Relaxed structures: SnSi5

One point defect at a time was put into SnSi5: Sn vacancy; Si-on-Sn antisite; F interstitial. The perfect cell has 30 atoms. Its lattice was held, and the atoms relaxed.

A neutral Sn vacancy in SnSi5 (I-4m2), 30-atom cell, relaxed in PBEsol (GPAW):
{"group": "I-4", "cell": {"a": 8.874, "c": 16.897}, "sites": [["Si", "2c", 0, 0.5, 0.25], ["Si", "4e", 0, 0, 0.3305], ["Si", "4f", 0, 0.5, 0.5905], ["Si", "8g", 0.0692, 0.1354, 0.0936], ["Si", "8g", 0.0876, 0.2113, 0.4068], ["Si", "8g", 0.0895, 0.705, 0.8306], ["Si", "8g", 0.0964, 0.7055, 0.1717], ["Si", "8g", 0.1073, 0.2057, 0.7453], ["Sn", "8g", 0.1379, 0.6909, 0.4963]]}

A neutral Si-on-Sn antisite in SnSi5 (I-4m2), 30-atom cell, relaxed in PBEsol (GPAW):
{"group": "I-4", "cell": {"a": 8.874, "c": 16.897}, "sites": [["Si", "2a", 0, 0, 0], ["Si", "2c", 0, 0.5, 0.25], ["Si", "4e", 0, 0, 0.3279], ["Si", "4f", 0, 0.5, 0.5936], ["Si", "8g", 0.0938, 0.1857, 0.0881], ["Si", "8g", 0.0968, 0.2016, 0.4053], ["Si", "8g", 0.0968, 0.7028, 0.83], ["Si", "8g", 0.0976, 0.7025, 0.1701], ["Si", "8g", 0.1028, 0.2012, 0.7491], ["Sn", "8g", 0.1054, 0.7001, 0.5001]]}

A neutral F interstitial in SnSi5 (I-4m2), 30-atom cell, relaxed in PBEsol (GPAW):
{"group": "I-4", "cell": {"a": 8.874, "c": 16.897}, "sites": [["F", "2d", 0, 0.5, 0.75], ["Si", "2b", 0, 0, 0.5], ["Si", "4e", 0, 0, 0.1551], ["Si", "4f", 0, 0.5, 0.579], ["Si", "8g", 0.0992, 0.6986, 0], ["Si", "8g", 0.0993, 0.2004, 0.4221], ["Si", "8g", 0.1001, 0.6994, 0.3451], ["Si", "8g", 0.1002, 0.702, 0.6555], ["Si", "8g", 0.1004, 0.1993, 0.0781], ["Sn", "2c", 0, 0.5, 0.25], ["Sn", "8g", 0.1008, 0.1995, 0.75]]}
